Relaxed structures: Ta2NbCo9

A uniaxial stress strained Ta2NbCo9 along [110]. Positive strain is tensile. The atoms and the rest of the lattice relaxed, so that the only stress is the imposed one.

Ta2NbCo9 (P4/mmm), -1.5% uniaxial strain along [110], relaxed in PBE (GPAW):
{"group": "Cmmm", "cell": {"a": 5.068, "b": 5.15, "c": 10.986}, "sites": [["Co", "2b", 0, 0.5, 0], ["Co", "4f", 0.25, 0.25, 0.5], ["Co", "4l", 0, 0.5, 0.3333], ["Co", "8m", 0.25, 0.25, 0.1662], ["Nb", "2a", 0, 0, 0], ["Ta", "4k", 0, 0, 0.3332]]}

Ta2NbCo9 (P4/mmm), -0.75% uniaxial strain along [110], relaxed in PBE (GPAW):
{"group": "Cmmm", "cell": {"a": 5.107, "b": 5.148, "c": 10.95}, "sites": [["Co", "2b", 0, 0.5, 0], ["Co", "4f", 0.25, 0.25, 0.5], ["Co", "4l", 0, 0.5, 0.3333], ["Co", "8m", 0.25, 0.25, 0.1662], ["Nb", "2a", 0, 0, 0], ["Ta", "4k", 0, 0, 0.3332]]}

Ta2NbCo9 (P4/mmm), +0.75% uniaxial strain along [110], relaxed in PBE (GPAW):
{"group": "Cmmm", "cell": {"a": 5.142, "b": 5.184, "c": 10.879}, "sites": [["Co", "2b", 0, 0.5, 0], ["Co", "4f", 0.25, 0.25, 0.5], ["Co", "4l", 0, 0.5, 0.3333], ["Co", "8m", 0.25, 0.25, 0.1662], ["Nb", "2a", 0, 0, 0], ["Ta", "4k", 0, 0, 0.3332]]}

Ta2NbCo9 (P4/mmm), +1.5% uniaxial strain along [110], relaxed in PBE (GPAW):
{"group": "Cmmm", "cell": {"a": 5.141, "b": 5.222, "c": 10.843}, "sites": [["Co", "2b", 0, 0.5, 0], ["Co", "4f", 0.25, 0.25, 0.5], ["Co", "4l", 0, 0.5, 0.3333], ["Co", "8m", 0.25, 0.25, 0.1662], ["Nb", "2a", 0, 0, 0], ["Ta", "4k", 0, 0, 0.3333]]}

Ta2NbCo9 (P4/mmm), +1.5% uniaxial strain along [110], other dimensions held, relaxed in PBE (GPAW):
{"group": "Cmmm", "cell": {"a": 5.145, "b": 5.222, "c": 10.914}, "sites": [["Co", "2b", 0, 0.5, 0], ["Co", "4f", 0.25, 0.25, 0.5], ["Co", "4l", 0, 0.5, 0.3333], ["Co", "8m", 0.25, 0.25, 0.1663], ["Nb", "2a", 0, 0, 0], ["Ta", "4k", 0, 0, 0.3333]]}
